Relaxed structures: Ge6S3Se2Te

The amount of Al in Ge6S3Se2Te was varied, by putting it in place of one Ge atom (next to 4 S, 1 Se and 1 Te) in cells of 36, 24 and 12 atoms. In each cell the atoms and the lattice relaxed.

Ge6S3Se2Te (Cm), relaxed in r2SCAN (GPAW) (doubtful: it relaxed to a cell whose proportions differ from the given one's by over 8%):
{"group": "Cm", "cell": {"a": 14.06, "b": 3.783, "c": 11.809, "beta": 109.8}, "sites": [["Ge", "2a", 0.024, 0, 0.5266], ["Ge", "2a", 0.0532, 0, 0.042], ["Ge", "2a", 0.1712, 0.5, 0.8474], ["Ge", "2a", 0.1755, 0.5, 0.3455], ["Ge", "2a", 0.3372, 0, 0.6373], ["Ge", "2a", 0.3581, 0, 0.1551], ["S", "2a", 0.168, 0.5, 0.1328], ["S", "2a", 0.4572, 0.5, 0.6866], ["S", "2a", 0.4785, 0.5, 0.1971], ["Se", "2a", 0.1512, 0.5, 0.6194], ["Se", "2a", 0.307, 0, 0.4054], ["Te", "2a", 0.3188, 0, 0.9048]]}

Ge6S3Se2Te (Cm), relaxed in HSE06 (our DFT code) (doubtful: it relaxed to a cell whose proportions differ from the given one's by over 8%):
{"group": "Cm", "cell": {"a": 14.146, "b": 3.779, "c": 11.879, "beta": 110.47}, "sites": [["Ge", "2a", 0.0249, 0, 0.5259], ["Ge", "2a", 0.0548, 0, 0.0412], ["Ge", "2a", 0.1687, 0.5, 0.8463], ["Ge", "2a", 0.1731, 0.5, 0.3452], ["Ge", "2a", 0.3384, 0, 0.6373], ["Ge", "2a", 0.3598, 0, 0.1553], ["S", "2a", 0.1688, 0.5, 0.1354], ["S", "2a", 0.4586, 0.5, 0.6836], ["S", "2a", 0.4798, 0.5, 0.1931], ["Se", "2a", 0.1522, 0.5, 0.6214], ["Se", "2a", 0.3045, 0, 0.4081], ["Te", "2a", 0.3163, 0, 0.9073]]}

Al substituting for Ge (next to 4 S, 1 Se and 1 Te) in Ge6S3Se2Te (Cm), 5.56% Al, relaxed in PBEsol (our DFT code):
36
Lattice="6.3484 -5.8036 0.1876 -6.3484 -5.8036 -0.1876 4.3414 0 -10.347" pbc="T T T"
Te -0.201 -7.743 -9.507
Te -0.201 -3.865 -9.507
Te 6.113 -5.804 -9.425
Ge 1.616 -9.645 -8.657
Ge 1.593 -5.804 -8.69
Ge 1.616 -1.962 -8.657
S -2.954 -5.804 -7.57
S 3.38 -7.769 -7.447
S 3.38 -3.838 -7.447
Ge 4.895 -5.804 -6.813
Ge 4.879 -9.689 -6.737
Ge 4.879 -1.918 -6.737
Se 0.543 -9.693 -6.213
Se 0.555 -5.804 -6.184
Se 0.543 -1.914 -6.213
Ge 2.134 -7.756 -5.364
Ge 2.134 -3.851 -5.364
Ge 8.484 -5.804 -5.113
Se -2.317 -7.741 -4.299
Se -2.317 -3.866 -4.299
Se 3.974 -5.804 -4.081
Ge -0.699 -5.804 -3.506
Ge 5.61 -7.713 -3.3
Ge 5.61 -3.894 -3.3
S -5.237 -5.804 -2.53
S 1.221 -7.617 -2.297
S 1.221 -3.99 -2.297
Ge 2.682 -9.631 -1.728
Al 2.842 -5.804 -1.745
Ge 2.682 -1.976 -1.728
S -1.681 -5.804 -1.114
S 4.481 -7.567 -1.041
S 4.481 -4.04 -1.041
Ge -0.182 -7.646 -0.313
Ge -0.182 -3.961 -0.313
Ge 6.056 -5.804 -0.153

Al substituting for Ge (next to 4 S, 1 Se and 1 Te) in Ge6S3Se2Te (Cm), 5.56% Al, relaxed in LDA (CP2K):
36
Lattice="6.3127 -5.7513 0.1987 -6.3127 -5.7513 -0.1987 4.2961 0 -10.2537" pbc="T T T"
Te -0.208 -7.672 -9.418
Te -0.208 -3.831 -9.418
Te 6.057 -5.751 -9.328
Ge 1.589 -9.57 -8.623
Ge 1.582 -5.751 -8.649
Ge 1.589 -1.933 -8.623
S -2.942 -5.751 -7.504
S 3.357 -7.697 -7.366
S 3.357 -3.806 -7.366
Ge 4.833 -9.599 -6.671
Ge 4.847 -5.751 -6.737
Ge 4.833 -1.904 -6.671
Se 0.536 -9.604 -6.144
Se 0.546 -5.751 -6.11
Se 0.536 -1.899 -6.144
Ge 2.103 -7.683 -5.307
Ge 2.103 -3.819 -5.307
Ge 8.408 -5.751 -5.053
Se -2.305 -7.669 -4.255
Se -2.305 -3.833 -4.255
Se 3.95 -5.751 -4.027
Ge -0.693 -5.751 -3.509
Ge 5.578 -7.652 -3.29
Ge 5.578 -3.85 -3.29
S -5.204 -5.751 -2.527
S 1.203 -7.564 -2.281
S 1.203 -3.939 -2.281
Ge 2.653 -9.561 -1.722
Al 2.807 -5.751 -1.719
Ge 2.653 -1.941 -1.722
S -1.674 -5.751 -1.088
S 4.466 -7.506 -1.003
S 4.466 -3.997 -1.003
Ge -0.21 -7.601 -0.318
Ge -0.21 -3.902 -0.318
Ge 6.008 -5.751 -0.136

Al substituting for Ge (next to 4 S, 1 Se and 1 Te) in Ge6S3Se2Te (Cm), 8.33% Al, relaxed in PBEsol (our DFT code):
24
Lattice="-6.3515 1.9487 -0.212 -0.0143 7.7451 0.0061 -2.0406 -1.9404 -10.5281" pbc="T T T"
Te -6.598 5.775 -9.809
Te -6.595 1.918 -9.698
Ge -4.762 0.012 -8.874
Ge -4.791 3.869 -8.889
S -2.992 1.915 -7.642
S -2.984 5.805 -7.579
Ge -1.51 0.015 -6.966
Ge -1.492 3.893 -6.965
Se -5.82 3.867 -6.391
Se -5.837 7.722 -6.399
Ge -4.244 1.948 -5.551
Ge -4.262 5.808 -5.523
Se -2.352 3.852 -4.318
Se -2.382 -0.018 -4.201
Ge -0.785 1.927 -3.491
Ge -0.723 5.809 -3.479
S -5.185 1.895 -2.534
S -5.099 5.962 -2.466
Al -3.65 7.885 -1.955
Ge -3.64 3.926 -1.938
S -1.889 1.704 -1.217
S -1.724 5.816 -1.132
Ge -0.181 3.975 -0.293
Ge -0.292 7.727 -0.329

Al substituting for Ge (next to 4 S, 1 Se and 1 Te) in Ge6S3Se2Te (Cm), 8.33% Al, relaxed in r2SCAN (our DFT code):
24
Lattice="-6.7308 1.931 -0.4913 -0.0234 7.6544 0.0761 -2.627 -2.0109 -11.2973" pbc="T T T"
Te -7.39 5.659 -10.617
Te -7.307 1.828 -10.459
Ge -5.458 -0.091 -9.836
Ge -5.556 3.808 -9.753
S -3.331 1.86 -8.006
S -3.343 5.676 -7.93
Ge -1.924 -0.06 -7.385
Ge -1.902 3.774 -7.285
Se -6.284 7.568 -7.271
Se -6.294 3.781 -7.248
Ge -4.92 1.834 -6.237
Ge -4.921 5.683 -6.157
Se -2.656 3.771 -4.55
Se -2.769 -0.105 -4.458
Ge -1.161 1.789 -3.805
Ge -1.064 5.689 -3.795
S -5.509 1.987 -2.674
S -5.374 5.907 -2.526
Al -4.07 7.878 -2.105
Ge -3.999 3.897 -2.033
S -2.125 1.525 -1.573
S -1.637 5.655 -1.383
Ge -0.572 7.619 -0.416
Ge -0.202 4.009 -0.24

Al substituting for Ge (next to 4 S, 1 Se and 1 Te) in Ge6S3Se2Te (Cm), 8.33% Al, relaxed in HSE06 (our DFT code):
24
Lattice="-6.6959 1.9176 -0.5167 -0.0176 7.6211 0.0903 -2.6661 -2.0234 -11.2873" pbc="T T T"
Te -7.406 5.628 -10.61
Te -7.295 1.796 -10.466
Ge -5.392 -0.103 -9.892
Ge -5.559 3.785 -9.753
S -3.335 1.856 -8.01
S -3.358 5.644 -7.923
Ge -1.931 -0.071 -7.377
Se -6.297 3.756 -7.254
Ge -1.89 3.761 -7.276
Se -6.258 7.533 -7.305
Ge -4.912 1.811 -6.239
Ge -4.924 5.656 -6.149
Se -2.657 3.747 -4.555
Se -2.77 -0.118 -4.458
Ge -1.165 1.768 -3.8
Ge -1.059 5.649 -3.765
S -5.524 1.95 -2.693
S -5.371 5.869 -2.509
Al -4.078 7.821 -2.101
Ge -3.993 3.869 -2.05
S -2.158 1.49 -1.58
S -1.685 5.605 -1.381
Ge -0.59 7.555 -0.39
Ge -0.203 4.008 -0.148

Al substituting for Ge (next to 4 S, 1 Se and 1 Te) in Ge6S3Se2Te (Cm), 16.7% Al, relaxed in PBEsol (our DFT code):
12
Lattice="0 -3.6618 0 -6.3672 1.8309 -0.5858 -2.6961 1.8309 -11.2799" pbc="T T T"
Ge -8.978 0 -11.604
Ge -4.702 0 -10.584
Te -7.08 1.831 -10.629
S -3.434 -1.831 -8.058
Ge -1.909 0 -7.42
Se -6.285 0 -7.095
Ge -4.804 1.831 -6.099
Se -2.736 0 -4.595
Ge -1.003 -1.831 -3.97
S -5.436 -1.831 -2.572
Al -3.843 0 -2.255
S -2.334 -1.831 -1.659

Al substituting for Ge (next to 4 S, 1 Se and 1 Te) in Ge6S3Se2Te (Cm), 16.7% Al, relaxed in LDA (CP2K):
12
Lattice="0 -3.6484 0 -6.3246 1.8242 -0.5185 -2.578 1.8242 -11.0726" pbc="T T T"
Ge -8.836 0 -11.372
Ge -4.551 0 -10.355
Te -6.95 1.824 -10.398
S -3.33 -1.824 -7.897
Ge -1.813 0 -7.28
Se -6.164 0 -6.868
Ge -4.664 1.824 -5.939
Se -2.671 0 -4.504
Ge -0.959 -1.824 -3.851
S -5.425 -1.824 -2.543
Al -3.832 0 -2.209
S -2.347 -1.824 -1.609
